Relaxed structures: TiCr2

In TiCr2, one Cr atom in 16 was replaced by Na, Zr or Hf. All runs used one cell of 24 atoms, in which the atoms and the lattice relaxed.

Na substituting for Cr in TiCr2 (Fd-3m), 1 in 16, relaxed in r2SCAN:
{"group": "R-3m", "cell": {"a": 9.635, "c": 12.172}, "sites": [["Cr", "9d", 0, 0.5, 0.5], ["Cr", "18f", 0, 0.2505, 0], ["Cr", "18h", 0.0824, 0.1648, 0.6772], ["Na", "3b", 0, 0, 0.5], ["Ti", "6c", 0, 0, 0.1212], ["Ti", "18h", 0.0098, 0.5049, 0.875]]}

Na substituting for Cr in TiCr2 (Fd-3m), 1 in 16, relaxed in PBEsol:
{"group": "R-3m", "cell": {"a": 9.56, "c": 12.117}, "sites": [["Cr", "9d", 0, 0.5, 0.5], ["Cr", "18f", 0, 0.2508, 0], ["Cr", "18h", 0.0826, 0.1652, 0.6771], ["Na", "3b", 0, 0, 0.5], ["Ti", "6c", 0, 0, 0.121], ["Ti", "18h", 0.0094, 0.5047, 0.8748]]}

Na substituting for Cr in TiCr2 (Fd-3m), 1 in 16, relaxed in r2SCAN+rVV10:
{"group": "R-3m", "cell": {"a": 9.612, "c": 12.137}, "sites": [["Cr", "9d", 0, 0.5, 0.5], ["Cr", "18f", 0, 0.2505, 0], ["Cr", "18h", 0.0824, 0.1648, 0.6769], ["Na", "3b", 0, 0, 0.5], ["Ti", "6c", 0, 0, 0.1213], ["Ti", "18h", 0.0094, 0.5047, 0.875]]}

Na substituting for Cr in TiCr2 (Fd-3m), 1 in 16, relaxed in HISS:
{"group": "R-3m", "cell": {"a": 9.525, "c": 12.072}, "sites": [["Cr", "9d", 0, 0.5, 0.5], ["Cr", "18f", 0, 0.2498, 0], ["Cr", "18h", 0.0822, 0.1643, 0.6785], ["Na", "3b", 0, 0, 0.5], ["Ti", "6c", 0, 0, 0.1218], ["Ti", "18h", 0.0098, 0.5049, 0.8766]]}

Na substituting for Cr in TiCr2 (Fd-3m), 1 in 16, relaxed in HSE06:
{"group": "R-3m", "cell": {"a": 9.57, "c": 12.104}, "sites": [["Cr", "9d", 0, 0.5, 0.5], ["Cr", "18f", 0, 0.2499, 0], ["Cr", "18h", 0.082, 0.1639, 0.6779], ["Na", "3b", 0, 0, 0.5], ["Ti", "6c", 0, 0, 0.1214], ["Ti", "18h", 0.0103, 0.5051, 0.8756]]}

Zr substituting for Cr in TiCr2 (Fd-3m), 1 in 16, relaxed in r2SCAN:
{"group": "R-3m", "cell": {"a": 9.718, "c": 12.051}, "sites": [["Cr", "9d", 0, 0.5, 0.5], ["Cr", "18f", 0, 0.2486, 0], ["Cr", "18h", 0.0862, 0.1723, 0.6754], ["Ti", "6c", 0, 0, 0.1227], ["Ti", "18h", 0.0076, 0.5038, 0.8755], ["Zr", "3b", 0, 0, 0.5]]}

Zr substituting for Cr in TiCr2 (Fd-3m), 1 in 16, relaxed in PBEsol:
{"group": "R-3m", "cell": {"a": 9.652, "c": 11.969}, "sites": [["Cr", "9d", 0, 0.5, 0.5], ["Cr", "18f", 0, 0.2486, 0], ["Cr", "18h", 0.0858, 0.1717, 0.6754], ["Ti", "6c", 0, 0, 0.1226], ["Ti", "18h", 0.0073, 0.5036, 0.8754], ["Zr", "3b", 0, 0, 0.5]]}

Zr substituting for Cr in TiCr2 (Fd-3m), 1 in 16, relaxed in r2SCAN+rVV10:
{"group": "R-3m", "cell": {"a": 9.695, "c": 12.02}, "sites": [["Cr", "9d", 0, 0.5, 0.5], ["Cr", "18f", 0, 0.2486, 0], ["Cr", "18h", 0.0861, 0.1722, 0.6753], ["Ti", "6c", 0, 0, 0.1227], ["Ti", "18h", 0.0075, 0.5037, 0.8755], ["Zr", "3b", 0, 0, 0.5]]}

Zr substituting for Cr in TiCr2 (Fd-3m), 1 in 16, relaxed in HISS:
{"group": "R-3m", "cell": {"a": 9.621, "c": 11.938}, "sites": [["Cr", "9d", 0, 0.5, 0.5], ["Cr", "18f", 0, 0.248, 0], ["Cr", "18h", 0.0881, 0.1761, 0.6755], ["Ti", "6c", 0, 0, 0.1233], ["Ti", "18h", 0.0086, 0.5043, 0.8758], ["Zr", "3b", 0, 0, 0.5]]}

Zr substituting for Cr in TiCr2 (Fd-3m), 1 in 16, relaxed in HSE06:
{"group": "R-3m", "cell": {"a": 9.655, "c": 11.983}, "sites": [["Cr", "9d", 0, 0.5, 0.5], ["Cr", "18f", 0, 0.2483, 0], ["Cr", "18h", 0.0869, 0.1739, 0.6755], ["Ti", "6c", 0, 0, 0.1229], ["Ti", "18h", 0.0081, 0.504, 0.8756], ["Zr", "3b", 0, 0, 0.5]]}

Hf substituting for Cr in TiCr2 (Fd-3m), 1 in 16, relaxed in r2SCAN:
{"group": "R-3m", "cell": {"a": 9.706, "c": 12.064}, "sites": [["Cr", "9d", 0, 0.5, 0.5], ["Cr", "18f", 0, 0.2487, 0], ["Cr", "18h", 0.0859, 0.1719, 0.6752], ["Hf", "3b", 0, 0, 0.5], ["Ti", "6c", 0, 0, 0.1226], ["Ti", "18h", 0.0065, 0.5033, 0.8754]]}

Hf substituting for Cr in TiCr2 (Fd-3m), 1 in 16, relaxed in PBEsol:
{"group": "R-3m", "cell": {"a": 9.641, "c": 11.984}, "sites": [["Cr", "9d", 0, 0.5, 0.5], ["Cr", "18f", 0, 0.2487, 0], ["Cr", "18h", 0.0857, 0.1713, 0.6752], ["Hf", "3b", 0, 0, 0.5], ["Ti", "6c", 0, 0, 0.1226], ["Ti", "18h", 0.0064, 0.5032, 0.8753]]}

Hf substituting for Cr in TiCr2 (Fd-3m), 1 in 16, relaxed in r2SCAN+rVV10:
{"group": "R-3m", "cell": {"a": 9.683, "c": 12.033}, "sites": [["Cr", "9d", 0, 0.5, 0.5], ["Cr", "18f", 0, 0.2487, 0], ["Cr", "18h", 0.0859, 0.1717, 0.6751], ["Hf", "3b", 0, 0, 0.5], ["Ti", "6c", 0, 0, 0.1227], ["Ti", "18h", 0.0064, 0.5032, 0.8754]]}

Hf substituting for Cr in TiCr2 (Fd-3m), 1 in 16, relaxed in HISS:
{"group": "R-3m", "cell": {"a": 9.608, "c": 11.957}, "sites": [["Cr", "9d", 0, 0.5, 0.5], ["Cr", "18f", 0, 0.2482, 0], ["Cr", "18h", 0.0877, 0.1753, 0.6755], ["Hf", "3b", 0, 0, 0.5], ["Ti", "6c", 0, 0, 0.1234], ["Ti", "18h", 0.0076, 0.5038, 0.8758]]}

Hf substituting for Cr in TiCr2 (Fd-3m), 1 in 16, relaxed in HSE06:
{"group": "R-3m", "cell": {"a": 9.644, "c": 12.005}, "sites": [["Cr", "9d", 0, 0.5, 0.5], ["Cr", "18f", 0, 0.2484, 0], ["Cr", "18h", 0.0866, 0.1732, 0.6756], ["Hf", "3b", 0, 0, 0.5], ["Ti", "6c", 0, 0, 0.1229], ["Ti", "18h", 0.0071, 0.5036, 0.8756]]}
